Relaxed structures: Ga3AsSb2

Superlattices of Ga3AsSb2 and In3AsSb2 were built with (010) interfaces. Each has n planes of Ga and then n of In, and n was varied. Indices refer to the conventional cell of the ordered crystal (F222). Each stands free: its atoms and lattice relaxed, so the two kinds of layer share one in-plane lattice. The two pure crystals are given unstrained, in the same structure.

Ga3AsSb2 (F222), unstable to distortion according to a learned potential, relaxed in r2SCAN:
{"group": "F222", "cell": {"a": 3.114, "b": 7.499, "c": 22.544}, "sites": [["As", "4a", 0, 0, 0], ["Ga", "4c", 0.25, 0.25, 0.25], ["Ga", "8h", 0.25, 0.25, 0.5751], ["Sb", "8g", 0, 0, 0.3364]]}

Ga3AsSb2 (F222), unstable to distortion according to a learned potential, relaxed in PBEsol:
{"group": "F222", "cell": {"a": 3.042, "b": 7.48, "c": 22.537}, "sites": [["As", "4a", 0, 0, 0], ["Ga", "4c", 0.25, 0.25, 0.25], ["Ga", "8h", 0.25, 0.25, 0.5752], ["Sb", "8g", 0, 0, 0.3365]]}

Ga3AsSb2 (F222), unstable to distortion according to a learned potential, relaxed in HSE06:
{"group": "F222", "cell": {"a": 3.068, "b": 7.538, "c": 22.598}, "sites": [["As", "4a", 0, 0, 0], ["Ga", "4c", 0.25, 0.25, 0.25], ["Ga", "8h", 0.25, 0.25, 0.5752], ["Sb", "8g", 0, 0, 0.3362]]}

In3Ga3As2Sb4 (C222), 1 + 1 superlattice, unstable to distortion according to a learned potential, relaxed in PBEsol:
{"group": "C222", "cell": {"a": 3.086, "b": 23.186, "c": 7.806}, "sites": [["As", "4k", 0.25, 0.25, 0.7289], ["Ga", "2d", 0, 0, 0.5], ["Ga", "4h", 0, 0.3245, 0.5], ["In", "2b", 0, 0.5, 0], ["In", "4g", 0, 0.174, 0], ["Sb", "8l", 0.2462, 0.4138, 0.2704]]}

In3Ga3As2Sb4 (C222), 1 + 1 superlattice, unstable to distortion according to a learned potential, relaxed in HSE06:
{"group": "C222", "cell": {"a": 3.131, "b": 23.205, "c": 7.839}, "sites": [["As", "4k", 0.25, 0.25, 0.7275], ["Ga", "2d", 0, 0, 0.5], ["Ga", "4h", 0, 0.3247, 0.5], ["In", "2b", 0, 0.5, 0], ["In", "4g", 0, 0.1739, 0], ["Sb", "8l", 0.247, 0.4141, 0.2709]]}

In3Ga3As2Sb4 (C222), 2 + 2 superlattice, unstable to distortion according to a learned potential, relaxed in r2SCAN:
{"group": "C222", "cell": {"a": 3.135, "b": 23.342, "c": 15.718}, "sites": [["As", "2b", 0, 0.5, 0], ["As", "2c", 0, 0.5, 0.5], ["As", "4i", 0, 0, 0.2308], ["Ga", "4k", 0.25, 0.25, 0.1181], ["Ga", "8l", 0.2399, 0.4255, 0.8812], ["In", "4k", 0.25, 0.25, 0.632], ["In", "8l", 0.2429, 0.0754, 0.3688], ["Sb", "4g", 0, 0.1638, 0], ["Sb", "4h", 0, 0.1643, 0.5], ["Sb", "8l", 0.0004, 0.336, 0.234]]}

In3Ga3As2Sb4 (C222), 2 + 2 superlattice, unstable to distortion according to a learned potential, relaxed in PBEsol:
{"group": "C222", "cell": {"a": 3.081, "b": 23.223, "c": 15.632}, "sites": [["As", "2b", 0, 0.5, 0], ["As", "2c", 0, 0.5, 0.5], ["As", "4i", 0, 0, 0.2315], ["Ga", "4k", 0.25, 0.25, 0.1175], ["Ga", "8l", 0.2378, 0.4255, 0.8813], ["In", "4k", 0.25, 0.25, 0.6321], ["In", "8l", 0.2417, 0.0753, 0.3686], ["Sb", "4g", 0, 0.1632, 0], ["Sb", "4h", 0, 0.164, 0.5], ["Sb", "8l", 0.0004, 0.3363, 0.2339]]}

In3Ga3As2Sb4 (C222), 2 + 2 superlattice, unstable to distortion according to a learned potential, relaxed in HSE06:
{"group": "C222", "cell": {"a": 3.122, "b": 23.3, "c": 15.688}, "sites": [["As", "2b", 0, 0.5, 0], ["As", "2c", 0, 0.5, 0.5], ["As", "4i", 0, 0, 0.2314], ["Ga", "4k", 0.25, 0.25, 0.1179], ["Ga", "8l", 0.2409, 0.4255, 0.8811], ["In", "4k", 0.25, 0.25, 0.632], ["In", "8l", 0.2432, 0.0756, 0.369], ["Sb", "4g", 0, 0.1635, 0], ["Sb", "4h", 0, 0.1643, 0.5], ["Sb", "8l", 0.0003, 0.336, 0.766]]}

In3AsSb2 (F222), unstable to distortion according to a learned potential, relaxed in r2SCAN:
{"group": "F222", "cell": {"a": 3.199, "b": 8.053, "c": 24.215}, "sites": [["As", "4a", 0, 0, 0], ["In", "4c", 0.25, 0.25, 0.25], ["In", "8h", 0.25, 0.25, 0.5761], ["Sb", "8g", 0, 0, 0.3361]]}

In3AsSb2 (F222), unstable to distortion according to a learned potential, relaxed in PBEsol:
{"group": "F222", "cell": {"a": 3.14, "b": 8.01, "c": 24.075}, "sites": [["As", "4a", 0, 0, 0], ["In", "4c", 0.25, 0.25, 0.25], ["In", "8h", 0.25, 0.25, 0.5763], ["Sb", "8g", 0, 0, 0.3362]]}

In3AsSb2 (F222), unstable to distortion according to a learned potential, relaxed in HSE06:
{"group": "F222", "cell": {"a": 3.15, "b": 8.071, "c": 24.249}, "sites": [["As", "4a", 0, 0, 0], ["In", "4c", 0.25, 0.25, 0.25], ["In", "8h", 0.25, 0.25, 0.5758], ["Sb", "8g", 0, 0, 0.3363]]}
